Relaxed structures: Pb2TiSnO6

Biaxial strain was applied to Pb2TiSnO6 in the (001) plane. Positive strain is tensile. The atoms and the rest of the lattice relaxed, so that the only stress is the imposed one.

Pb2TiSnO6 (P4mm), relaxed in PBEsol (GPAW):
{"group": "P4mm", "cell": {"a": 3.99, "c": 8.159}, "sites": [["O", "1b", 0.5, 0.5, 0.0237], ["O", "1b", 0.5, 0.5, 0.5049], ["O", "2c", 0, 0.5, 0.259], ["O", "2c", 0, 0.5, 0.7365], ["Pb", "1a", 0, 0, 0.0682], ["Pb", "1a", 0, 0, 0.5419], ["Sn", "1b", 0.5, 0.5, 0.779], ["Ti", "1b", 0.5, 0.5, 0.2817]]}

Pb2TiSnO6 (P4mm), -1% biaxial strain in the (001) plane, relaxed in PBEsol (GPAW):
{"group": "P4mm", "cell": {"a": 3.949, "c": 8.327}, "sites": [["O", "1b", 0.5, 0.5, 0.0224], ["O", "1b", 0.5, 0.5, 0.5026], ["O", "2c", 0, 0.5, 0.2581], ["O", "2c", 0, 0.5, 0.7332], ["Pb", "1a", 0, 0, 0.0703], ["Pb", "1a", 0, 0, 0.5428], ["Sn", "1b", 0.5, 0.5, 0.7837], ["Ti", "1b", 0.5, 0.5, 0.2859]]}

Pb2TiSnO6 (P4mm), +1% biaxial strain in the (001) plane, relaxed in PBEsol (GPAW):
{"group": "P4mm", "cell": {"a": 4.029, "c": 8.059}, "sites": [["O", "1b", 0.5, 0.5, 0.0241], ["O", "1b", 0.5, 0.5, 0.5056], ["O", "2c", 0, 0.5, 0.2592], ["O", "2c", 0, 0.5, 0.7385], ["Pb", "1a", 0, 0, 0.0679], ["Pb", "1a", 0, 0, 0.5423], ["Sn", "1b", 0.5, 0.5, 0.7761], ["Ti", "1b", 0.5, 0.5, 0.2787]]}

Pb2TiSnO6 (P4mm), +2% biaxial strain in the (001) plane, relaxed in PBEsol (GPAW):
{"group": "P4mm", "cell": {"a": 4.069, "c": 7.982}, "sites": [["O", "1b", 0.5, 0.5, 0.0242], ["O", "1b", 0.5, 0.5, 0.5059], ["O", "2c", 0, 0.5, 0.259], ["O", "2c", 0, 0.5, 0.7397], ["Pb", "1a", 0, 0, 0.0688], ["Pb", "1a", 0, 0, 0.5435], ["Sn", "1b", 0.5, 0.5, 0.774], ["Ti", "1b", 0.5, 0.5, 0.2765]]}

Pb2TiSnO6 (P4mm), +2% biaxial strain in the (001) plane, other dimensions held, relaxed in PBEsol (GPAW):
{"group": "P4mm", "cell": {"a": 4.069, "c": 8.165}, "sites": [["O", "1b", 0.5, 0.5, 0.0224], ["O", "1b", 0.5, 0.5, 0.5034], ["O", "2c", 0, 0.5, 0.2587], ["O", "2c", 0, 0.5, 0.7352], ["Pb", "1a", 0, 0, 0.0736], ["Pb", "1a", 0, 0, 0.546], ["Sn", "1b", 0.5, 0.5, 0.7769], ["Ti", "1b", 0.5, 0.5, 0.2802]]}
